Computed properties of Fe3MnPt3Ni (P2/m)

Fe3MnPt3Ni was modelled from Fe3CoPt3Ni (P2/m; itself made from FePt by substitution) by replacing Co by Mn.

VASP relaxed the cell in PBEsol, with PBE PAW potentials (Mn_pv, Fe, Ni, Pt), a 500 eV cutoff, Gaussian smearing of 0.1 eV. That geometry also served for revTPSS (VASP). A copy was also relaxed with the machine-learned potential MACE-MPA-0.

Computing times, on virtual CPUs of a shared Intel Xeon server
Method | k-points | One run
PBEsol (VASP) | 9×15×5 | 3.1 min on 16 CPUs
revTPSS (VASP) | 9×15×5 | 35 min on 16 CPUs
MACE-MPA-0 | n/a | under 1 s on 1 CPU
One run is the wall time to compute the 8-atom cell from scratch, at fixed geometry with those k-points, plus any analysis of its bands, orbitals and charges, which differs between methods.

The formation energy's elemental references include antiferromagnetic fcc Mn. The density of states is a broadened average over interpolated bands, and can be 20% or more from the value at the Fermi level itself. The spins were started parallel, and another order may lie lower.

The crystal is monoclinic (P2/m). Its primitive cell in POSCAR format:
Fe3MnPt3Ni
1.0
4.5182 0 -0.0467
0 2.6831 0
-1.6943 0 8.6092
Fe Mn Ni Pt
3 1 1 3
Direct
0.7613 0 0.7349
0.2387 0 0.2651
0 0 0.5
0.5 0 0
0.5 0.5 0.5
0 0.5 0
0.7338 0.5 0.2572
0.2662 0.5 0.7428

Property | Method and value
Formation energy (eV/atom) | PBEsol gives −0.154, MACE-MPA-0 gives −0.208
Spin moment per atom (μB) | PBEsol gives 1.70, revTPSS gives 1.76
Volume per atom (Å³) | PBEsol gives 13.02, MACE-MPA-0 gives 13.69
Bulk modulus (GPa) | MACE-MPA-0 gives 201
Density of states at E_F (states/eV per atom) | PBEsol gives 0.76, revTPSS gives 0.63

It has no band gap in PBEsol, and the states at the Fermi level are mainly Fe d and Pt d.

At 0 K, MACE-MPA-0 finds no imaginary vibration in a supercell of 64 atoms.